Relaxed structures: Ca2Au2PSb

In Ca2Au2PSb at 4 GPa, every Sb atom was replaced by As or Bi. Each began in the structure of Ca2Au2PSb, and the atoms and the lattice relaxed at 4 GPa within its symmetry.

Ca2Au2PSb (P3m1), at 4 GPa, relaxed in PBEsol (our DFT code):
{"group": "P3m1", "cell": {"a": 4.421, "c": 7.368}, "sites": [["Au", "1a", 0, 0, 0.6844], ["Au", "1c", "2/3", "1/3", 0.2117], ["Ca", "1b", "1/3", "2/3", 0.47], ["Ca", "1b", "1/3", "2/3", 0.9958], ["P", "1a", 0, 0, 0.2648], ["Sb", "1c", "2/3", "1/3", 0.7665]]}

Ca2Au2PSb (P3m1), at 4 GPa, relaxed in optB86b-vdW (VASP):
{"group": "P3m1", "cell": {"a": 4.453, "c": 7.41}, "sites": [["Au", "1a", 0, 0, 0.6854], ["Au", "1c", "2/3", "1/3", 0.2123], ["Ca", "1b", "1/3", "2/3", 0.4701], ["Ca", "1b", "1/3", "2/3", 0.9961], ["P", "1a", 0, 0, 0.2631], ["Sb", "1c", "2/3", "1/3", 0.7663]]}

Ca2Au2PSb (P3m1), at 4 GPa, relaxed in MS1 (VASP):
{"group": "P3m1", "cell": {"a": 4.414, "c": 7.834}, "sites": [["Au", "1a", 0, 0, 0.7094], ["Au", "1c", "2/3", "1/3", 0.2234], ["Ca", "1b", "1/3", "2/3", 0.4685], ["Ca", "1b", "1/3", "2/3", 0.9984], ["P", "1a", 0, 0, 0.242], ["Sb", "1c", "2/3", "1/3", 0.7516]]}

Ca2Au2PAs (P3m1), at 4 GPa, relaxed in PBEsol (our DFT code):
{"group": "P3m1", "cell": {"a": 4.274, "c": 7.509}, "sites": [["As", "1c", "2/3", "1/3", 0.751], ["Au", "1a", 0, 0, 0.7153], ["Au", "1c", "2/3", "1/3", 0.2217], ["Ca", "1b", "1/3", "2/3", 0.4762], ["Ca", "1b", "1/3", "2/3", 0.9839], ["P", "1a", 0, 0, 0.2451]]}

Ca2Au2PAs (P3m1), at 4 GPa, relaxed in optB86b-vdW (VASP):
{"group": "P3m1", "cell": {"a": 4.314, "c": 7.492}, "sites": [["As", "1c", "2/3", "1/3", 0.7521], ["Au", "1a", 0, 0, 0.7141], ["Au", "1c", "2/3", "1/3", 0.2213], ["Ca", "1b", "1/3", "2/3", 0.476], ["Ca", "1b", "1/3", "2/3", 0.984], ["P", "1a", 0, 0, 0.2458]]}

Ca2Au2PAs (P3m1), at 4 GPa, relaxed in HSE06 (our DFT code):
{"group": "P3m1", "cell": {"a": 4.301, "c": 7.685}, "sites": [["As", "1c", "2/3", "1/3", 0.7371], ["Au", "1a", 0, 0, 0.7279], ["Au", "1c", "2/3", "1/3", 0.2303], ["Ca", "1b", "1/3", "2/3", 0.4777], ["Ca", "1b", "1/3", "2/3", 0.9857], ["P", "1a", 0, 0, 0.2345]]}

Ca2Au2PBi (P3m1), at 4 GPa, relaxed in PBEsol (our DFT code) (doubtful):
{"group": "P3m1", "cell": {"a": 4.495, "c": 7.3}, "sites": [["Au", "1a", 0, 0, 0.6535], ["Au", "1c", "2/3", "1/3", 0.211], ["Bi", "1c", "2/3", "1/3", 0.7775], ["Ca", "1b", "1/3", "2/3", 0.0036], ["Ca", "1b", "1/3", "2/3", 0.4697], ["P", "1a", 0, 0, 0.2779]]}

Ca2Au2PBi (P3m1), at 4 GPa, relaxed in optB86b-vdW (VASP):
{"group": "P3m1", "cell": {"a": 4.526, "c": 7.355}, "sites": [["Au", "1a", 0, 0, 0.6551], ["Au", "1c", "2/3", "1/3", 0.2117], ["Bi", "1c", "2/3", "1/3", 0.7778], ["Ca", "1b", "1/3", "2/3", 0.0039], ["Ca", "1b", "1/3", "2/3", 0.4697], ["P", "1a", 0, 0, 0.275]]}

Ca2Au2PBi (P3m1), at 4 GPa, relaxed in r2SCAN (our DFT code):
{"group": "P3m1", "cell": {"a": 4.505, "c": 7.531}, "sites": [["Au", "1a", 0, 0, 0.6633], ["Au", "1c", "2/3", "1/3", 0.2152], ["Bi", "1c", "2/3", "1/3", 0.7732], ["Ca", "1b", "1/3", "2/3", 0.0031], ["Ca", "1b", "1/3", "2/3", 0.4703], ["P", "1a", 0, 0, 0.268]]}

Ca2Au2PBi (P3m1), at 4 GPa, relaxed in MS1 (VASP):
{"group": "P3m1", "cell": {"a": 4.483, "c": 7.743}, "sites": [["Au", "1a", 0, 0, 0.6859], ["Au", "1c", "2/3", "1/3", 0.2165], ["Bi", "1c", "2/3", "1/3", 0.7669], ["Ca", "1b", "1/3", "2/3", 0.004], ["Ca", "1b", "1/3", "2/3", 0.4687], ["P", "1a", 0, 0, 0.2512]]}

Ca2Au2PBi (P3m1), at 4 GPa, relaxed in HSE06 (our DFT code):
{"group": "P3m1", "cell": {"a": 4.516, "c": 7.48}, "sites": [["Au", "1a", 0, 0, 0.663], ["Au", "1c", "2/3", "1/3", 0.2135], ["Bi", "1c", "2/3", "1/3", 0.7736], ["Ca", "1b", "1/3", "2/3", 0.0011], ["Ca", "1b", "1/3", "2/3", 0.47], ["P", "1a", 0, 0, 0.272]]}
